Trigonal TaWN from first principles

TaWN was modelled from Mo2N (R-3m) by replacing Mo by Ta, then making a 2 + 2 superlattice of Ta and W (0001) planes.

How was it computed?
LDA: plane-wave DFT (Quantum ESPRESSO), gave the structure
PET-OMat-S: machine-learned potential, relaxed for itself

Computing times, on virtual CPUs of a shared server
Method | k-points | One run
LDA (Quantum ESPRESSO) | 15×15×15 | 82 s on 12 CPUs
PET-OMat-S | n/a | under 1 s on 1 CPU
One run is the wall time to compute the 6-atom cell from scratch, at fixed geometry with those k-points, plus any analysis of its bands, orbitals and charges, which differs between methods.

The density of states is a broadened average over interpolated bands, and can be 20% or more from the value at the Fermi level itself.

Where are the atoms?
The crystal is trigonal (R-3m). Its primitive cell in POSCAR format:
TaWN
1.0
2.8993 0 0
-1.4497 2.5109 0
1.4497 -0.837 10.1147
N W Ta
2 2 2
Direct
0 0 0
0.5 0.5 0.5
0.8772 0.1228 0.3684
0.1228 0.8772 0.6316
0.3778 0.6222 0.8665
0.6222 0.3778 0.1335

What is known of its stability?
At 0 K, PET-OMat-S finds no imaginary vibration in a supercell of 24 atoms.

What does the calculation predict?
Formation energy (eV/atom): LDA gives −0.686, PET-OMat-S gives −0.430
Volume per atom (Å³): LDA gives 12.27, PET-OMat-S gives 12.83
Bulk modulus (GPa): PET-OMat-S gives 272
Density of states within 0.4 eV of E_F (states/eV per atom): LDA gives 0.49

It has no band gap in LDA, and the states at the Fermi level are mainly W d and Ta d.